Relaxed structures: C30H20

Hydrostatic pressure was applied to C30H20. The atoms and the lattice relaxed at each pressure.

C30H20 (P-1), relaxed in rVV10 (our DFT code):
{"group": "P-1", "cell": {"a": 9.218, "b": 10.782, "c": 10.812, "alpha": 66.23, "beta": 89.69, "gamma": 79.51}, "sites": [["C", "2i", 0.0134, 0.946, 0.2896], ["C", "2i", 0.0687, 0.3953, 0.2607], ["C", "2i", 0.074, 0.8642, 0.4223], ["C", "2i", 0.1014, 0.9617, 0.1805], ["C", "2i", 0.1156, 0.261, 0.2693], ["C", "2i", 0.1411, 0.4414, 0.3426], ["C", "2i", 0.1744, 0.2666, 0.8487], ["C", "2i", 0.1952, 0.6879, 0.9492], ["C", "2i", 0.2006, 0.2964, 0.7156], ["C", "2i", 0.2163, 0.7532, 0.0316], ["C", "2i", 0.2234, 0.7995, 0.4452], ["C", "2i", 0.2336, 0.1722, 0.3616], ["C", "2i", 0.2519, 0.8977, 0.2025], ["C", "2i", 0.2568, 0.3125, 0.928], ["C", "2i", 0.2614, 0.3537, 0.4335], ["C", "2i", 0.2685, 0.7161, 0.8269], ["C", "2i", 0.3063, 0.2181, 0.4432], ["C", "2i", 0.3117, 0.8176, 0.3362], ["C", "2i", 0.3119, 0.3737, 0.6525], ["C", "2i", 0.3156, 0.8482, 0.9996], ["C", "2i", 0.3433, 0.4038, 0.517], ["C", "2i", 0.3439, 0.9121, 0.0854], ["C", "2i", 0.3648, 0.386, 0.872], ["C", "2i", 0.3663, 0.8046, 0.7933], ["C", "2i", 0.3959, 0.871, 0.879], ["C", "2i", 0.3968, 0.4189, 0.7337], ["C", "2i", 0.4574, 0.4778, 0.4589], ["C", "2i", 0.4591, 0.9896, 0.0601], ["C", "2i", 0.4916, 0.5084, 0.3234], ["C", "2i", 0.4961, 0.0481, 0.1482], ["H", "2i", 0.0055, 0.8512, 0.5072], ["H", "2i", 0.0253, 0.5355, 0.8086], ["H", "2i", 0.0532, 0.0252, 0.0774], ["H", "2i", 0.0586, 0.2238, 0.2072], ["H", "2i", 0.0899, 0.2069, 0.8947], ["H", "2i", 0.1026, 0.0023, 0.7292], ["H", "2i", 0.1041, 0.5458, 0.3367], ["H", "2i", 0.1232, 0.6124, 0.9781], ["H", "2i", 0.1367, 0.261, 0.6564], ["H", "2i", 0.1614, 0.7294, 0.1255], ["H", "2i", 0.2349, 0.2871, 0.0337], ["H", "2i", 0.2481, 0.6647, 0.7621], ["H", "2i", 0.2666, 0.066, 0.3717], ["H", "2i", 0.2718, 0.7343, 0.5479], ["H", "2i", 0.398, 0.1489, 0.5158], ["H", "2i", 0.4259, 0.8236, 0.7018], ["H", "2i", 0.428, 0.7681, 0.3541], ["H", "2i", 0.4285, 0.4762, 0.2606], ["H", "2i", 0.4298, 0.4196, 0.9324], ["H", "2i", 0.4359, 0.0338, 0.2383]]}

C30H20 (P-1), relaxed in r2SCAN+D4 (our DFT code):
{"group": "P-1", "cell": {"a": 9.242, "b": 10.761, "c": 10.835, "alpha": 66.86, "beta": 89.67, "gamma": 79.91}, "sites": [["C", "2i", 0.0192, 0.9458, 0.2894], ["C", "2i", 0.0677, 0.397, 0.2648], ["C", "2i", 0.0787, 0.8638, 0.4198], ["C", "2i", 0.1065, 0.962, 0.1812], ["C", "2i", 0.112, 0.2642, 0.2711], ["C", "2i", 0.1418, 0.4425, 0.3454], ["C", "2i", 0.178, 0.2668, 0.8445], ["C", "2i", 0.195, 0.6894, 0.9499], ["C", "2i", 0.2033, 0.2969, 0.7126], ["C", "2i", 0.2168, 0.755, 0.0315], ["C", "2i", 0.2261, 0.7999, 0.441], ["C", "2i", 0.2293, 0.1761, 0.3599], ["C", "2i", 0.2548, 0.8986, 0.2015], ["C", "2i", 0.2605, 0.3121, 0.9235], ["C", "2i", 0.2611, 0.3556, 0.4331], ["C", "2i", 0.2683, 0.7159, 0.8292], ["C", "2i", 0.3033, 0.2216, 0.4404], ["C", "2i", 0.3137, 0.8183, 0.3329], ["C", "2i", 0.3139, 0.3738, 0.6506], ["C", "2i", 0.3164, 0.8487, 0.0001], ["C", "2i", 0.3443, 0.4041, 0.5164], ["C", "2i", 0.3453, 0.9128, 0.085], ["C", "2i", 0.3661, 0.8033, 0.7961], ["C", "2i", 0.3676, 0.3855, 0.8683], ["C", "2i", 0.3962, 0.87, 0.881], ["C", "2i", 0.3986, 0.4188, 0.7312], ["C", "2i", 0.4575, 0.4778, 0.4592], ["C", "2i", 0.4596, 0.9901, 0.0596], ["C", "2i", 0.4908, 0.5086, 0.325], ["C", "2i", 0.4963, 0.0497, 0.1463], ["H", "2i", 0.0107, 0.8502, 0.504], ["H", "2i", 0.0256, 0.5344, 0.8019], ["H", "2i", 0.0538, 0.2277, 0.2098], ["H", "2i", 0.0593, 0.0252, 0.0799], ["H", "2i", 0.0941, 0.2074, 0.8896], ["H", "2i", 0.0952, 0.003, 0.7283], ["H", "2i", 0.1072, 0.5457, 0.3412], ["H", "2i", 0.1227, 0.615, 0.9784], ["H", "2i", 0.1395, 0.2621, 0.6534], ["H", "2i", 0.1622, 0.7325, 0.1243], ["H", "2i", 0.2392, 0.2864, 0.0283], ["H", "2i", 0.2477, 0.6641, 0.7652], ["H", "2i", 0.2603, 0.0713, 0.3678], ["H", "2i", 0.2735, 0.7347, 0.5418], ["H", "2i", 0.3944, 0.153, 0.5104], ["H", "2i", 0.4253, 0.8213, 0.7058], ["H", "2i", 0.4278, 0.4764, 0.2627], ["H", "2i", 0.4283, 0.7689, 0.3496], ["H", "2i", 0.4325, 0.4189, 0.9284], ["H", "2i", 0.4365, 0.0362, 0.2354]]}

C30H20 (P-1), relaxed in LDA (CP2K):
{"group": "P-1", "cell": {"a": 9.025, "b": 10.493, "c": 10.636, "alpha": 66.78, "beta": 89.81, "gamma": 79.09}, "sites": [["C", "2i", 0.0088, 0.9475, 0.2902], ["C", "2i", 0.0612, 0.399, 0.2572], ["C", "2i", 0.0707, 0.8634, 0.4232], ["C", "2i", 0.0981, 0.9635, 0.1807], ["C", "2i", 0.1071, 0.2623, 0.2645], ["C", "2i", 0.1369, 0.4446, 0.3397], ["C", "2i", 0.1737, 0.2612, 0.8478], ["C", "2i", 0.1941, 0.6818, 0.9494], ["C", "2i", 0.1999, 0.2923, 0.7138], ["C", "2i", 0.2147, 0.7503, 0.0314], ["C", "2i", 0.2225, 0.7977, 0.4456], ["C", "2i", 0.2269, 0.1701, 0.3564], ["C", "2i", 0.2508, 0.8983, 0.2022], ["C", "2i", 0.2571, 0.3063, 0.929], ["C", "2i", 0.2588, 0.3538, 0.4306], ["C", "2i", 0.2688, 0.708, 0.8275], ["C", "2i", 0.3025, 0.2158, 0.4388], ["C", "2i", 0.3119, 0.3706, 0.6521], ["C", "2i", 0.3122, 0.8166, 0.3363], ["C", "2i", 0.3148, 0.846, 0.9991], ["C", "2i", 0.3427, 0.4024, 0.5156], ["C", "2i", 0.343, 0.9119, 0.0852], ["C", "2i", 0.3666, 0.3806, 0.8739], ["C", "2i", 0.3676, 0.7975, 0.7936], ["C", "2i", 0.3962, 0.867, 0.8788], ["C", "2i", 0.3981, 0.4151, 0.7349], ["C", "2i", 0.4568, 0.4781, 0.4581], ["C", "2i", 0.4588, 0.9901, 0.0602], ["C", "2i", 0.4899, 0.5106, 0.3217], ["C", "2i", 0.4949, 0.051, 0.1484], ["H", "2i", 0.0003, 0.849, 0.5096], ["H", "2i", 0.0359, 0.5285, 0.8117], ["H", "2i", 0.0465, 0.2248, 0.2017], ["H", "2i", 0.0484, 0.0291, 0.0761], ["H", "2i", 0.0875, 0.2, 0.8932], ["H", "2i", 0.1, 0.5518, 0.3353], ["H", "2i", 0.1102, 0.9986, 0.729], ["H", "2i", 0.1214, 0.6041, 0.9795], ["H", "2i", 0.1349, 0.2567, 0.6522], ["H", "2i", 0.1589, 0.7281, 0.1268], ["H", "2i", 0.2351, 0.2799, 0.0365], ["H", "2i", 0.2491, 0.6533, 0.7625], ["H", "2i", 0.258, 0.0608, 0.3655], ["H", "2i", 0.2725, 0.7297, 0.5496], ["H", "2i", 0.3963, 0.1439, 0.5124], ["H", "2i", 0.4244, 0.4782, 0.2575], ["H", "2i", 0.4295, 0.8148, 0.7017], ["H", "2i", 0.4317, 0.7655, 0.354], ["H", "2i", 0.4321, 0.0376, 0.239], ["H", "2i", 0.4338, 0.414, 0.9361]]}

C30H20 (P-1), at 1 GPa, relaxed in HSE06+D3 (VASP):
{"group": "P-1", "cell": {"a": 9.088, "b": 10.542, "c": 10.624, "alpha": 66.54, "beta": 89.45, "gamma": 79.01}, "sites": [["C", "2i", 0.0122, 0.9385, 0.2984], ["C", "2i", 0.0712, 0.3938, 0.2605], ["C", "2i", 0.0773, 0.8566, 0.4306], ["C", "2i", 0.0983, 0.9576, 0.1862], ["C", "2i", 0.1198, 0.2571, 0.2705], ["C", "2i", 0.1403, 0.4409, 0.3446], ["C", "2i", 0.1776, 0.27, 0.8582], ["C", "2i", 0.192, 0.6875, 0.9479], ["C", "2i", 0.201, 0.2986, 0.7241], ["C", "2i", 0.2138, 0.7533, 0.0311], ["C", "2i", 0.2289, 0.7951, 0.4497], ["C", "2i", 0.2354, 0.1663, 0.3669], ["C", "2i", 0.2512, 0.8971, 0.2046], ["C", "2i", 0.2588, 0.3516, 0.439], ["C", "2i", 0.2634, 0.3168, 0.9361], ["C", "2i", 0.2635, 0.7177, 0.8227], ["C", "2i", 0.3047, 0.2133, 0.4507], ["C", "2i", 0.3126, 0.8503, 0.9976], ["C", "2i", 0.3128, 0.3756, 0.658], ["C", "2i", 0.3152, 0.8167, 0.3379], ["C", "2i", 0.3416, 0.4041, 0.5214], ["C", "2i", 0.3421, 0.9135, 0.085], ["C", "2i", 0.3606, 0.8075, 0.7878], ["C", "2i", 0.3717, 0.3896, 0.8774], ["C", "2i", 0.3918, 0.8738, 0.8753], ["C", "2i", 0.4009, 0.4214, 0.7373], ["C", "2i", 0.4558, 0.4777, 0.4598], ["C", "2i", 0.4593, 0.9896, 0.0607], ["C", "2i", 0.4868, 0.5071, 0.3226], ["C", "2i", 0.4987, 0.0461, 0.1515], ["H", "2i", 0.01, 0.8412, 0.5178], ["H", "2i", 0.0217, 0.5357, 0.8117], ["H", "2i", 0.0465, 0.021, 0.0833], ["H", "2i", 0.0654, 0.2188, 0.2066], ["H", "2i", 0.093, 0.2105, 0.9069], ["H", "2i", 0.1029, 0.5477, 0.3374], ["H", "2i", 0.1059, 0.012, 0.7178], ["H", "2i", 0.1217, 0.6096, 0.9783], ["H", "2i", 0.1348, 0.2627, 0.6657], ["H", "2i", 0.1611, 0.728, 0.1273], ["H", "2i", 0.2416, 0.6661, 0.7571], ["H", "2i", 0.2439, 0.2922, 0.0431], ["H", "2i", 0.2688, 0.0579, 0.3785], ["H", "2i", 0.281, 0.7293, 0.5519], ["H", "2i", 0.3951, 0.1429, 0.5263], ["H", "2i", 0.4186, 0.8277, 0.6942], ["H", "2i", 0.4208, 0.4747, 0.2609], ["H", "2i", 0.4335, 0.7694, 0.3531], ["H", "2i", 0.4382, 0.0317, 0.2426], ["H", "2i", 0.4396, 0.4233, 0.9368]]}

C30H20 (P-1), at 1 GPa, relaxed in rVV10 (our DFT code):
{"group": "P-1", "cell": {"a": 9.059, "b": 10.524, "c": 10.633, "alpha": 65.95, "beta": 89.8, "gamma": 78.53}, "sites": [["C", "2i", 0.0072, 0.9381, 0.2983], ["C", "2i", 0.0696, 0.3926, 0.2554], ["C", "2i", 0.0749, 0.8565, 0.4329], ["C", "2i", 0.0935, 0.9568, 0.1854], ["C", "2i", 0.1211, 0.253, 0.2688], ["C", "2i", 0.1373, 0.4412, 0.3402], ["C", "2i", 0.1756, 0.2673, 0.8609], ["C", "2i", 0.1906, 0.6847, 0.9476], ["C", "2i", 0.199, 0.2967, 0.7252], ["C", "2i", 0.2126, 0.7509, 0.0315], ["C", "2i", 0.2294, 0.7949, 0.4535], ["C", "2i", 0.2386, 0.1611, 0.3688], ["C", "2i", 0.2493, 0.8966, 0.2052], ["C", "2i", 0.2576, 0.3509, 0.4382], ["C", "2i", 0.2613, 0.3146, 0.9391], ["C", "2i", 0.2617, 0.7159, 0.8218], ["C", "2i", 0.3065, 0.2097, 0.4532], ["C", "2i", 0.311, 0.8491, 0.9975], ["C", "2i", 0.311, 0.3746, 0.6589], ["C", "2i", 0.3158, 0.8168, 0.3407], ["C", "2i", 0.3394, 0.4046, 0.5207], ["C", "2i", 0.3409, 0.9128, 0.0855], ["C", "2i", 0.3597, 0.8067, 0.7865], ["C", "2i", 0.3708, 0.388, 0.88], ["C", "2i", 0.3907, 0.8734, 0.8741], ["C", "2i", 0.4003, 0.4201, 0.7393], ["C", "2i", 0.4549, 0.4781, 0.4591], ["C", "2i", 0.4593, 0.989, 0.0615], ["C", "2i", 0.4862, 0.5082, 0.3209], ["C", "2i", 0.4995, 0.0453, 0.1529], ["H", "2i", 0.0078, 0.8418, 0.5207], ["H", "2i", 0.0245, 0.536, 0.8197], ["H", "2i", 0.0397, 0.0201, 0.0809], ["H", "2i", 0.0674, 0.2135, 0.2049], ["H", "2i", 0.0907, 0.2071, 0.9099], ["H", "2i", 0.0973, 0.5498, 0.3306], ["H", "2i", 0.113, 0.0124, 0.7188], ["H", "2i", 0.12, 0.6061, 0.9784], ["H", "2i", 0.1326, 0.2609, 0.6662], ["H", "2i", 0.1598, 0.725, 0.1283], ["H", "2i", 0.2394, 0.6644, 0.7558], ["H", "2i", 0.2411, 0.2901, 0.0467], ["H", "2i", 0.2741, 0.0507, 0.3832], ["H", "2i", 0.2837, 0.7297, 0.5574], ["H", "2i", 0.3981, 0.1385, 0.5315], ["H", "2i", 0.4182, 0.8274, 0.6925], ["H", "2i", 0.4197, 0.476, 0.2583], ["H", "2i", 0.4362, 0.7706, 0.3569], ["H", "2i", 0.4386, 0.4222, 0.94], ["H", "2i", 0.4387, 0.031, 0.2444]]}

C30H20 (P-1), at 1 GPa, relaxed in r2SCAN+D3(BJ) (our DFT code):
{"group": "P-1", "cell": {"a": 9.033, "b": 10.454, "c": 10.595, "alpha": 66.4, "beta": 89.83, "gamma": 78.7}, "sites": [["C", "2i", 0.0107, 0.9372, 0.2992], ["C", "2i", 0.0689, 0.3937, 0.2571], ["C", "2i", 0.0784, 0.855, 0.4323], ["C", "2i", 0.096, 0.9562, 0.1864], ["C", "2i", 0.1189, 0.2545, 0.2694], ["C", "2i", 0.1374, 0.442, 0.3417], ["C", "2i", 0.1783, 0.2677, 0.8597], ["C", "2i", 0.1897, 0.6861, 0.9465], ["C", "2i", 0.2008, 0.2972, 0.7245], ["C", "2i", 0.2121, 0.7523, 0.0303], ["C", "2i", 0.232, 0.7935, 0.4518], ["C", "2i", 0.2353, 0.1625, 0.3684], ["C", "2i", 0.2511, 0.8965, 0.2049], ["C", "2i", 0.2569, 0.3515, 0.4386], ["C", "2i", 0.2607, 0.7164, 0.8212], ["C", "2i", 0.2646, 0.3147, 0.9378], ["C", "2i", 0.3039, 0.2107, 0.4527], ["C", "2i", 0.3107, 0.85, 0.9968], ["C", "2i", 0.3124, 0.3748, 0.6585], ["C", "2i", 0.3177, 0.816, 0.3391], ["C", "2i", 0.3398, 0.4047, 0.5209], ["C", "2i", 0.3415, 0.9131, 0.0851], ["C", "2i", 0.3589, 0.8066, 0.7865], ["C", "2i", 0.3737, 0.3879, 0.879], ["C", "2i", 0.3903, 0.8734, 0.8742], ["C", "2i", 0.4024, 0.42, 0.7386], ["C", "2i", 0.4545, 0.4783, 0.4592], ["C", "2i", 0.4597, 0.989, 0.0614], ["C", "2i", 0.485, 0.5079, 0.3215], ["C", "2i", 0.4996, 0.0459, 0.1524], ["H", "2i", 0.012, 0.8396, 0.5201], ["H", "2i", 0.0245, 0.5351, 0.817], ["H", "2i", 0.0422, 0.0196, 0.083], ["H", "2i", 0.065, 0.2154, 0.2053], ["H", "2i", 0.0937, 0.2076, 0.9085], ["H", "2i", 0.099, 0.5503, 0.3328], ["H", "2i", 0.1087, 0.0135, 0.7169], ["H", "2i", 0.1189, 0.6079, 0.9768], ["H", "2i", 0.1341, 0.2615, 0.6656], ["H", "2i", 0.1595, 0.7271, 0.1266], ["H", "2i", 0.2382, 0.6646, 0.7555], ["H", "2i", 0.2452, 0.2903, 0.045], ["H", "2i", 0.2695, 0.0526, 0.3816], ["H", "2i", 0.2864, 0.7277, 0.5544], ["H", "2i", 0.3948, 0.1397, 0.5303], ["H", "2i", 0.4173, 0.8267, 0.6931], ["H", "2i", 0.4183, 0.4755, 0.2594], ["H", "2i", 0.4374, 0.7698, 0.354], ["H", "2i", 0.4388, 0.0321, 0.2433], ["H", "2i", 0.4419, 0.422, 0.9386]]}

C30H20 (P-1), at 2 GPa, relaxed in rVV10 (VASP) (doubtful: two programs disagree under rVV10):
{"group": "P-1", "cell": {"a": 8.958, "b": 10.193, "c": 10.498, "alpha": 66.12, "beta": 89.58, "gamma": 78.5}, "sites": [["C", "2i", 0.0057, 0.9317, 0.3108], ["C", "2i", 0.0623, 0.3996, 0.2568], ["C", "2i", 0.0784, 0.8508, 0.4453], ["C", "2i", 0.0891, 0.9515, 0.1938], ["C", "2i", 0.1182, 0.259, 0.2626], ["C", "2i", 0.1272, 0.4446, 0.3486], ["C", "2i", 0.1825, 0.2632, 0.8778], ["C", "2i", 0.1841, 0.677, 0.9499], ["C", "2i", 0.2013, 0.2924, 0.7398], ["C", "2i", 0.207, 0.7455, 0.0345], ["C", "2i", 0.235, 0.7909, 0.462], ["C", "2i", 0.2362, 0.162, 0.3625], ["C", "2i", 0.2476, 0.8947, 0.2099], ["C", "2i", 0.2493, 0.3499, 0.4454], ["C", "2i", 0.251, 0.7126, 0.8197], ["C", "2i", 0.2734, 0.3131, 0.9528], ["C", "2i", 0.3019, 0.2072, 0.4535], ["C", "2i", 0.304, 0.8491, 0.9973], ["C", "2i", 0.3126, 0.373, 0.6682], ["C", "2i", 0.3188, 0.8155, 0.3454], ["C", "2i", 0.3354, 0.4038, 0.5274], ["C", "2i", 0.338, 0.9124, 0.0874], ["C", "2i", 0.3475, 0.8086, 0.7812], ["C", "2i", 0.3812, 0.8762, 0.8703], ["C", "2i", 0.3835, 0.3876, 0.8889], ["C", "2i", 0.4081, 0.4194, 0.7457], ["C", "2i", 0.4515, 0.4781, 0.4604], ["C", "2i", 0.4607, 0.9874, 0.0634], ["C", "2i", 0.4777, 0.5078, 0.3195], ["C", "2i", 0.4928, 0.9595, 0.8419], ["H", "2i", 0.0135, 0.8355, 0.5359], ["H", "2i", 0.0309, 0.0131, 0.0895], ["H", "2i", 0.0324, 0.5255, 0.8181], ["H", "2i", 0.0669, 0.2221, 0.1931], ["H", "2i", 0.0854, 0.5544, 0.3445], ["H", "2i", 0.0972, 0.2022, 0.9309], ["H", "2i", 0.1162, 0.0206, 0.7029], ["H", "2i", 0.1164, 0.5928, 0.9835], ["H", "2i", 0.1316, 0.2549, 0.6826], ["H", "2i", 0.1575, 0.7161, 0.1346], ["H", "2i", 0.2263, 0.6604, 0.7529], ["H", "2i", 0.257, 0.2893, 0.0619], ["H", "2i", 0.2743, 0.0508, 0.3708], ["H", "2i", 0.2936, 0.7253, 0.5652], ["H", "2i", 0.3955, 0.1328, 0.5305], ["H", "2i", 0.403, 0.8327, 0.6838], ["H", "2i", 0.4069, 0.4748, 0.2588], ["H", "2i", 0.441, 0.7723, 0.3581], ["H", "2i", 0.4493, 0.0238, 0.2529], ["H", "2i", 0.4554, 0.4231, 0.9467]]}

C30H20 (P-1), at 2 GPa, relaxed in LDA (CP2K):
{"group": "P-1", "cell": {"a": 8.828, "b": 10.014, "c": 10.356, "alpha": 66.24, "beta": 89.76, "gamma": 78.2}, "sites": [["C", "2i", 0.0032, 0.934, 0.3078], ["C", "2i", 0.0587, 0.4018, 0.2527], ["C", "2i", 0.0755, 0.8498, 0.4433], ["C", "2i", 0.0878, 0.9538, 0.1911], ["C", "2i", 0.1125, 0.2592, 0.2594], ["C", "2i", 0.1269, 0.4471, 0.3437], ["C", "2i", 0.1801, 0.2586, 0.874], ["C", "2i", 0.1852, 0.6739, 0.9491], ["C", "2i", 0.2007, 0.2889, 0.7355], ["C", "2i", 0.2075, 0.7442, 0.0334], ["C", "2i", 0.2314, 0.16, 0.3599], ["C", "2i", 0.2331, 0.7878, 0.4611], ["C", "2i", 0.2472, 0.8947, 0.2084], ["C", "2i", 0.2498, 0.3501, 0.4412], ["C", "2i", 0.2534, 0.7079, 0.8196], ["C", "2i", 0.27, 0.3078, 0.9514], ["C", "2i", 0.3001, 0.2052, 0.4505], ["C", "2i", 0.305, 0.8477, 0.9961], ["C", "2i", 0.3127, 0.37, 0.6662], ["C", "2i", 0.3184, 0.8133, 0.3448], ["C", "2i", 0.3361, 0.4026, 0.5248], ["C", "2i", 0.338, 0.9121, 0.0866], ["C", "2i", 0.3508, 0.8041, 0.7813], ["C", "2i", 0.3813, 0.3826, 0.8894], ["C", "2i", 0.3834, 0.8735, 0.8699], ["C", "2i", 0.4073, 0.4157, 0.7459], ["C", "2i", 0.452, 0.4785, 0.4593], ["C", "2i", 0.4602, 0.9879, 0.0631], ["C", "2i", 0.4785, 0.5101, 0.3179], ["C", "2i", 0.4952, 0.9575, 0.842], ["H", "2i", 0.0083, 0.833, 0.5348], ["H", "2i", 0.0292, 0.0186, 0.0848], ["H", "2i", 0.0389, 0.5206, 0.8224], ["H", "2i", 0.0575, 0.2213, 0.1903], ["H", "2i", 0.085, 0.5593, 0.3396], ["H", "2i", 0.0929, 0.1966, 0.9259], ["H", "2i", 0.1164, 0.5883, 0.9833], ["H", "2i", 0.1207, 0.0145, 0.7074], ["H", "2i", 0.1312, 0.2512, 0.6756], ["H", "2i", 0.1568, 0.7161, 0.1347], ["H", "2i", 0.2291, 0.6537, 0.752], ["H", "2i", 0.2515, 0.2832, 0.0621], ["H", "2i", 0.2668, 0.0453, 0.3694], ["H", "2i", 0.2923, 0.7185, 0.5663], ["H", "2i", 0.3947, 0.1285, 0.5297], ["H", "2i", 0.4067, 0.4771, 0.2554], ["H", "2i", 0.4084, 0.8266, 0.6833], ["H", "2i", 0.443, 0.7679, 0.3585], ["H", "2i", 0.4438, 0.0263, 0.253], ["H", "2i", 0.4538, 0.4178, 0.9494]]}
